CuBiTe3 (Cmc21)

This crystal was derived from CuAsTe3 (Cmc21) by replacing As by Bi.

We optimised the atoms and lattice with plane-wave PBEsol in our DFT code, keeping the symmetry. For comparison we relaxed it with the hybrid HSE06 (our DFT code), the machine-learned potential MACE-MPA-0 and r2SCAN (VASP).

Computing times, on virtual CPUs of a shared AMD EPYC server
Method | k-points | One run
PBEsol (our DFT code) | 8×5×8 | 3.6 min on 1 CPU
r2SCAN (VASP) | 8×5×8 | not given
HSE06 (our DFT code) | 8×5×8 | 1.9 min on 16 CPUs
MACE-MPA-0 | n/a | under 1 s on 1 CPU
One run is the wall time to compute the 10-atom cell from scratch, at fixed geometry with those k-points, plus any analysis of its bands, orbitals and charges, which differs between methods.

Spin-orbit coupling is left out of the properties listed below, though the crystal holds Bi and Te.

The crystal is orthorhombic, Cmc21 (No. 36), with a = 4.385 Å, b = 19.506 Å, c = 7.319 Å. Its sites are Cu 4a (0, 0.0575, 0.996); Bi 4a (0, 0.6572, 0.471); Te 4a (0, 0.0591, 0.345), 4a (0, 0.7308, 0.094), 4a (0, 0.3893, 0.388). Cu has 4 Te at 2.53 to 2.55 Å; Bi has 6 Te at 3.05 to 3.22 Å.

At 0 K, PBEsol finds almost no stiffness against one strain.

Property | Method and value
Band gap (eV) | PBEsol gives 0.19, HSE06 gives 0.74, r2SCAN gives 0.35
Formation energy (eV/atom) | PBEsol gives −0.057, HSE06 gives −0.170, MACE-MPA-0 gives −0.138, r2SCAN gives −0.132
Volume per atom (Å³) | PBEsol gives 31.30, HSE06 gives 32.45, MACE-MPA-0 gives 32.92, r2SCAN gives 32.38
Bulk modulus (GPa) | MACE-MPA-0 gives 40
Harmonic-mean electron mass (m_e) | r2SCAN gives 0.318
Harmonic-mean hole mass (m_e) | r2SCAN gives 0.39
Highest TO phonon at Γ (cm⁻¹) | PBEsol gives 187, MACE-MPA-0 gives 162

The hybrid HISS in our DFT code has no result, as its relaxation didn't settle in 14 steps.